In3Al2Ga2SbAs6 (Cm)

In3Al2Ga2SbAs6 was derived from In3Ga4PAs6 (Cm; itself made from GaAs by substitution) by replacing P by Sb, then replacing 50% of the Ga by Al in an ordered pattern.

Method
Structure relaxed by r2SCAN in our DFT code. Also run on that structure: G0W0@r2SCAN (VASP). Relaxed separately: PBEsol (our DFT code).

Computing times, on virtual CPUs of a shared AMD EPYC server
Method | k-points | One run
r2SCAN (our DFT code) | 6×6×3 | 2.2 min on 2 CPUs
PBEsol (our DFT code) | 6×6×3 | 2.5 min on 1 CPU
r2SCAN (our DFT code, second run) | 6×6×3 | 73 s on 2 CPUs
HSE06 (our DFT code) | 4×4×2 | 2.3 min on 2 CPUs
HSEsol (our DFT code) | 4×4×2 | 2 min on 2 CPUs
G0W0@r2SCAN (VASP) | 3×3×2 | not given
evGW@r2SCAN (VASP) | 3×3×1 | not given
One run is the wall time to compute the 14-atom cell from scratch, at fixed geometry with those k-points, plus any analysis of its bands, orbitals and charges, which differs between methods. Semilocal runs correct the energies, forces and stresses of HSE06 (our DFT code) and HSEsol (our DFT code) for a coarse k-mesh, and a single run's time leaves them out.

The G0W0@r2SCAN gap is rough, as its basis and k-mesh aren't fully converged. Spin-orbit coupling is left out of the properties listed below, though the crystal holds Sb.

Structure
The crystal is monoclinic (Cm). Its primitive cell in POSCAR format:
In3Al2Ga2SbAs6
1.0
0 -4.1836 0
-9.1407 2.0918 -0.0213
3.8266 0 -9.4714
Sb Al Ga As In
1 2 2 6 3
Direct
0.1504 0.3009 0.6925
0.9959 0.9918 0.0074
0.8561 0.7122 0.5678
0.2995 0.5989 0.8608
0.4269 0.8538 0.2872
0.295 0.5901 0.0981
0.563 0.126 0.9828
0.8632 0.7265 0.8175
0.4186 0.8372 0.5253
0.7212 0.4424 0.3918
0.9909 0.9819 0.2464
0.561 0.1219 0.7243
0.141 0.282 0.4154
0.7172 0.4344 0.1326

Properties
Property | r2SCAN | G0W0@r2SCAN | PBEsol
Band gap (eV) | 0.39 | 0.93 | 0.00
Formation energy (eV/atom) | −0.417 | n/a | −0.246
Volume per atom (Å³) | 25.90 | n/a | 25.71
Bulk modulus (GPa) | n/a | n/a | 60

In r2SCAN the valence edge is mainly Sb p and As p; the conduction edge is mainly As s, In s and Ga s. evGW@r2SCAN tends to overestimate gaps. The self-consistent evGW@r2SCAN in the program VASP gives a band gap of 0.97 eV. The tight-binding model GFN1-xTB has no result, as it failed a test of convergence.

Stability
At 0 K, r2SCAN finds no imaginary vibration at the zone centre.